Ti3CoS6 (R3)

Ti3CoS6 was built from Ti3CoS6 (R-3) by rearranging the Ti and Co atoms into a pattern of space group R3.

How was it computed?
Structure relaxed by r2SCAN in the program VASP. Also run on that structure: the hybrid HSE06 (VASP). Relaxed separately: PBEsol (VASP).

Computing times, on virtual CPUs of a shared Intel Xeon server
Method | k-points | One run
r2SCAN (VASP) | 6×6×6 | not given
r2SCAN (GPAW) | 6×6×6 | 4.5 h on 8 CPUs
PBEsol (VASP) | 6×6×6 | not given
v2-sregTM (VASP) | 6×6×6 | not given
HSE06 (VASP) | 3×3×3 | not given
PBEsol+DMFT (w2dynamics) | 6×6×6 | not given
One run is the wall time to compute the 20-atom cell from scratch, at fixed geometry with those k-points, plus any analysis of its bands, orbitals and charges, which differs between methods. DMFT's k-points and times are for primitive cells, which can have fewer atoms, and one run covers its bands and all the iterations of its loop.

The formation energy's elemental references include the S8 molecule. Bulk Ti3CoS6 (R3 order with 55% unlike pairs) was computed with parallel spins. At its relaxed geometry under PBEsol, one antiparallel start ends within 15 meV per magnetic atom, so the true order is left open. That test may not hold for r2SCAN, which finds much larger moments.

Where are the atoms?
The crystal is trigonal, R3 (No. 146, hexagonal axes), with a = 5.973 Å, c = 34.234 Å. Its sites are S 9b (0.3336, 0.3290, 0.2907), 9b (0.0080, 0.6662, 0.1248), 9b (0.0013, 0.3306, 0.2086), 9b (0.3314, 0.0029, 0.0422); Ti 3a (0, 0, 1/4), 3a (0, 0, 0.4148), 3a (0, 0, 0.9167), 3a (0, 0, 0.0835), 3a (0, 0, 0.9997), 3a (0, 0, 0.5020); Co 3a (0, 0, 0.7513), 3a (0, 0, 0.5832).

What is known of its stability?
At 0 K, the machine-learned potential PET-OMat-S finds it unstable, with imaginary vibration at the zone centre (down to 32i cm⁻¹). In r2SCAN another ordering, of space group R-3, lies 34 meV/atom lower.

What does the calculation predict?
Property | Method and value
Band gap (eV) | r2SCAN gives 0.00, HSE06 gives 0.52, PBEsol gives 0.00
Formation energy (eV/atom) | r2SCAN gives −1.344, PBEsol gives −1.194
Spin moment per atom (μB) | r2SCAN gives 0.21, HSE06 gives 0.20, PBEsol gives 0.20
Volume per atom (Å³) | r2SCAN gives 17.63, PBEsol gives 16.60

It has no band gap in r2SCAN. Dynamical mean-field theory (PBEsol+DMFT in w2dynamics; U = 7.3 eV and J = 0.88 eV on Co d; U = 3.7 eV and J = 0.57 eV on Ti d; a static U of 3 eV on S p) describes the paramagnet at 600 K. Such results depend on U and J, and some true Mott insulators stay metals. The paramagnet is a metal whose carriers scatter off the localised d electrons of Co, so no mass enhancement is given. It has unscreened d moments of up to 1.7 μB.